Tetragonal Y2TaVO8 from first principles

This crystal was built from YVO4 (I41/amd) by replacing 50% of the V by Ta in an ordered pattern.

r2SCAN: meta-GGA DFT (VASP), gave the structure
HSE06: hybrid DFT (VASP), at the r2SCAN geometry

Computing times, on virtual CPUs of a shared Intel Xeon server
Method | k-points | One run
r2SCAN (VASP) | 5×5×5 | not given
GLLB-SC (GPAW) | 5×5×5 | 2.9 min on 2 CPUs
OFR2 (VASP) | 5×5×5 | not given
HSE06 (VASP) | 3×3×3 | not given
DD-RSH-CAM (VASP) | 3×3×3 | not given
HSE06+BSE (VASP) | 5×5×5 | not given
One run is the wall time to compute the 12-atom cell from scratch, at fixed geometry with those k-points, plus any analysis of its bands, orbitals and charges, which differs between methods. One run of DD-RSH-CAM (VASP) leaves out the run for its permittivity. The time of a method with +BSE in its name includes its semilocal bands and screening, but not the run whose gap it borrows.

For the thermal conductivity, force constants were fitted to randomly displaced supercells, with k-meshes of their own, for the phonons' Boltzmann equation with three-phonon, four-phonon and isotope scattering. The crystal is perfect, ordered and at its 0 K volume, and conduction and scattering by electrons are left out. With r2SCAN or PBEsol, half of about 90 measured crystals came within a fifth and nine in ten within a factor of 2, not counting the softest and most anharmonic, for which no value is given. Heat that tunnels between modes is added, by Wigner's formula. Where no program gave Born charges under r2SCAN, PBEsol's were used, which in eleven tests changed a value by up to 4%. Where vibrations are sensitive to thermal motion, as here, PBEsol has typically come out a sixth too low. A random alloy can conduct several times less than an ordered one, and tens of times less if its masses differ widely. A learned potential lacks long-range dipole forces, and is typically 10 to 25% from DFT.

The crystal is tetragonal (I-4m2). Its primitive cell in extended XYZ format, in Å:
12
Lattice="-3.5973 3.5973 3.246 3.5973 -3.5973 3.246 3.5973 3.5973 -3.246" pbc="T T T"
O 3.597 2.215 -1.225
O 3.597 1.328 2.709
O 4.925 0 0.537
O 2.215 3.597 1.225
O 0 1.382 2.021
O 3.597 -1.328 2.709
O 2.269 0 0.537
O 1.382 0 4.471
Ta 0 0 3.246
V 3.597 0 1.623
Y 0 3.597 1.623
Y 0 0 0

At 0 K, r2SCAN finds no imaginary vibration at the zone centre.

Method | Band gap (eV) | Formation energy (eV/atom) | Volume per atom (Å³) | Mean lattice thermal conductivity at 300 K (W/(m K))
r2SCAN | 3.79 | −3.395 | 14.00 | 4.01
HSE06 | 4.97 | n/a | n/a | n/a

In r2SCAN the gap is direct; the valence edge is mainly O p; the conduction edge is mainly V d. The hybrid DD-RSH-CAM in the program VASP disagrees on the band gap, giving 6.56 eV. Excitons were added by the Bethe-Salpeter equation (HSE06+BSE, in VASP), on PBEsol bands moved rigidly to the gap of HSE06. In tests, such excitons' binding energies lay up to 35% above those of published calculations. The ions are held still. In a polar crystal their screening weakens the real binding, at times severalfold if it is well under 1 eV. The equation's k-mesh and limited bands can put its refractive index 5% off, or 10% near the absorption edge. HSE06's gap is often 1 to 3 eV too narrow in a wide-gap crystal, and about 1 eV in a thin film, which puts the excitons too low by as much, and an index up to 15% too high. In HSE06+BSE, the lowest direct exciton's binding energy is 1.66 eV, the lowest bright exciton's energy is 3.75 eV and the mean refractive index at 589 nm is 2.05. The binding energy counts from the smallest direct gap, and that exciton is dark or weak.